Orthorhombic Sc2Ir2GaAl from first principles

Sc2Ir2GaAl was built from Hf2Ir2GaAl (Amm2; itself made from HfIrAl by substitution) by replacing Hf by Sc.

We optimised the atoms and lattice with plane-wave PBE in VASP, keeping the symmetry. For comparison we relaxed it with the machine-learned potential SevenNet-0.

Computing times, on virtual CPUs of a shared server
Method | k-points | One run
PBE (VASP) | 4×8×8 | 4 min on 2 CPUs
SevenNet-0 | n/a | under 1 s on 1 CPU
One run is the wall time to compute the 12-atom cell from scratch, at fixed geometry with those k-points, plus any analysis of its bands, orbitals and charges, which differs between methods.

The density of states is a broadened average over interpolated bands, and can be 20% or more from the value at the Fermi level itself.

The crystal is orthorhombic (Amm2). Its primitive cell in fractional coordinates:
a, b, c = 8.145, 5.37, 5.37 Å; α, β, γ = 60.36°, 90°, 90°
Al 0.7576 0.0055 0.0055
Al 0.2424 0.0055 0.0055
Ga 0.5 0.6522 0.1703
Ga 0.5 0.1703 0.6522
Sc 0.7063 0.667 0.667
Sc 0.8236 0.3271 0.3271
Sc 0.1764 0.3271 0.3271
Sc 0.2937 0.667 0.667
Ir 0.5 0.1666 0.1666
Ir 0 0.3456 0.8316
Ir 0 0.8316 0.3456
Ir 0 0.8346 0.8346

At 0 K, SevenNet-0 finds no imaginary vibration in a supercell of 48 atoms.

Property | Method and value
Formation energy (eV/atom) | PBE gives −0.821, SevenNet-0 gives −0.886
Volume per atom (Å³) | PBE gives 17.01, SevenNet-0 gives 17.16
Bulk modulus (GPa) | SevenNet-0 gives 126
Density of states within 0.4 eV of E_F (states/eV per atom) | PBE gives 0.67

It has no band gap in PBE, and the states at the Fermi level are mainly Ir d and Sc d.